Magnetic moments of HoMnO3 (P63cm)

The starting structure is Materials Project mp-19056.

Method
VASP relaxed the atoms and the lattice in PBE+U, with PBE PAW potentials (O, Mn_pv, Ho_3), a 520 eV cutoff, Gaussian smearing of 0.05 eV, U = 3.9 eV on Mn d and 4×4×2 k-points along the computed cell's own vectors. r2SCAN was run once at that geometry, with no U, from the same starting spins. The spins are collinear and spin–orbit coupling is left out, so no moment has an orbital part. An atom's moment is the part within a sphere round it, so the atoms' moments needn't add up to the cell's. In a test, such moments on V to Ni lay typically 0.2 to 0.4 μB from measured ordered moments. In a test, a search of spin orders like the one below ended with antiparallel spins for three in four known antiferromagnets, and with parallel ones for seven in eight ferromagnets.

Computing times, on virtual CPUs of a shared Intel Xeon server
Method | k-points | Work | Runs | Total CPU time
PBE+U (VASP) | 4×4×2 | 1 cell of 30 atoms, relaxed | 5 | 3 h
r2SCAN (VASP) | 4×4×2 | 1 cell of 30 atoms, fixed geometry | 1 | 52 min
A total includes any relaxation, mostly from another method's geometry, and further runs for band edges, spin states, other properties or references, whose cells and meshes can differ.

The 4f electrons of Ho are frozen in the core, as in Ho³⁺, so no computed moment includes theirs. By Hund's rules the free ion has 10 μB, from spin and orbit together, and a crystal's field can lower that. In a metal, r2SCAN tends to overstate moments. The PBE+U formation energy is against the pure elements, each relaxed by the same method but with no U on Mn. It includes the fitted corrections of Wang et al. (2021) that the Materials Project uses: −0.687 eV for each O and −1.668 eV for each Mn. In a test on known compounds, such values lay typically 0.05 eV per atom from measured enthalpies, and over 0.18 in one case of ten. It doesn't show whether the crystal is stable against other compounds.

Structure
The crystal is hexagonal, P63cm (No. 185), with a = 6.194 Å, c = 11.518 Å. These and the sites are of the conventional cell, and the computed one has 30 atoms.

Element | Site | Position | Spin moment in PBE+U, without the 4f electrons of Ho (μB) | Spin moment in r2SCAN, without the 4f electrons of Ho (μB)
O | 4b | 1/3, 2/3, 0.0203 | −0.02 | 0.03
O | 2a | 0, 0, 0.4744 | −0.02 | 0.04
O | 6c | 0, 0.6407, 0.3345 | −0.02 | 0.01
O | 6c | 0, 0.3070, 0.1641 | −0.03 | 0.00
Mn | 6c | 0, 0.6665, 0.4992 | 3.92 | 3.78
Ho | 4b | 1/3, 2/3, 0.2303 | 0.03 | 0.03
Ho | 2a | 0, 0, 0.2740 | 0.02 | 0.03

Results
Net spin moment of the 30-atom cell, without the 4f electrons of Ho: PBE+U gives 24.00 μB, r2SCAN gives 24.00 μB
Formation energy: PBE+U gives −3.078 eV/atom
Volume: PBE+U gives 12.76 Å³ per atom

In PBE+U the state given has parallel spins, and no gap or one of under 0.1 eV. Its spins started with sizes of 5 μB on Mn. The crystal was first relaxed from a start with parallel spins, and two other patterns of signs were then tried at that geometry. The first state is the one given. The nearest other had antiparallel spins that cancel, and lay within 1 meV per atom of Mn of it, above or below. So small a difference leaves the true order open. The relaxation kept the symmetry of the atoms and their starting spins. Any distortions of under 0.02 Å were then averaged out.

Experiment
The measured lattice constant a is 6.14 Å (Dragland et al., 2024; the middle of 5 reports), while PBE+U gives 6.194 Å. The measured lattice constant c is 11.4179 Å at 298 K (Gao et al., 2011; the middle of 5 reports), while PBE+U gives 11.518 Å. The measured magnetic order is antiferromagnetic (Vajk et al., 2005). The measured ordered moment of Mn is 3.1 μB at 2 K (Chatterji et al., 2012; it includes the orbital moment).